Tetragonal Ti2RuNiAs2 from first principles

This crystal was modelled from Ti2RuNiSb2 (I-42d) by replacing Sb by As.

How was it computed?
Structure relaxed by HSE06 in the program VASP. Also run on that structure: TASK (GPAW). Relaxed separately: r2SCAN (VASP) and the machine-learned potential MACE-MPA-0.

Computing times, on virtual CPUs of a shared Intel Xeon server
Method | k-points | One run
HSE06 (VASP) | 3×3×3 | not given
r2SCAN (VASP) | 6×6×6 | not given
TASK (GPAW) | 6×6×6 | 25 min on 8 CPUs
HSE12s (VASP) | 3×3×3 | not given
MACE-MPA-0 | n/a | under 1 s on 1 CPU
PBEsol+DMFT (w2dynamics) | 6×6×6 | not given
One run is the wall time to compute the 12-atom cell from scratch, at fixed geometry with those k-points, plus any analysis of its bands, orbitals and charges, which differs between methods. Semilocal runs correct the energies, forces and stresses of HSE06 (VASP) for a coarse k-mesh, and a single run's time leaves them out. DMFT's k-points and times are for primitive cells, which can have fewer atoms, and one run covers its bands and all the iterations of its loop.

The properties listed below are for a state with no moment on Ni. The HSE06 k-mesh is coarse, which can put its gap about 0.05 eV off.

What does the calculation predict?
Property | Method and value
Band gap (eV) | HSE06 gives 0.89, r2SCAN gives 0.51, TASK gives 0.62
Formation energy (eV/atom) | HSE06 gives −0.913, r2SCAN gives −0.821, MACE-MPA-0 gives −0.621
Volume per atom (Å³) | HSE06 gives 15.57, r2SCAN gives 15.84, MACE-MPA-0 gives 16.20
Bulk modulus (GPa) | MACE-MPA-0 gives 163
Harmonic-mean electron mass (m_e) | r2SCAN gives 1.069
Harmonic-mean hole mass (m_e) | r2SCAN gives 0.61

In HSE06 the gap is indirect; the conduction edge is mainly Ti d and Ni d. Dynamical mean-field theory (PBEsol+DMFT in w2dynamics; U = 8.5 eV and J = 0.93 eV on Ni d; U = 4.7 eV and J = 0.62 eV on Ru d; U = 3.7 eV and J = 0.57 eV on Ti d; a static U of 2 eV on As p) describes the paramagnet at 600 K. Such results depend on U and J, and a gap is typically 0.6 eV off. The paramagnet is an insulator, whose states are 76% Ti and Ni and Ru d just below the gap and 89% just above. It has a gap of about 0.4 eV and no large unscreened d moment.

What is known of its stability?
At 0 K, MACE-MPA-0 finds no imaginary vibration at the zone centre.

Where are the atoms?
The crystal is tetragonal (I-42d). Its primitive cell in POSCAR format:
Ti2RuNiAs2
1.0
-2.8619 2.8619 5.7037
2.8619 -2.8619 5.7037
2.8619 2.8619 -5.7037
Ti Ni Ru As
4 2 2 4
Direct
0.6285 0.625 0.5035
0.375 0.8785 0.0035
0.1215 0.125 0.4965
0.875 0.3715 0.9965
0.75 0.25 0.5
0 0 0
0.25 0.75 0.5
0.5 0.5 0
0.116 0.625 0.991
0.375 0.366 0.491
0.634 0.125 0.009
0.875 0.884 0.509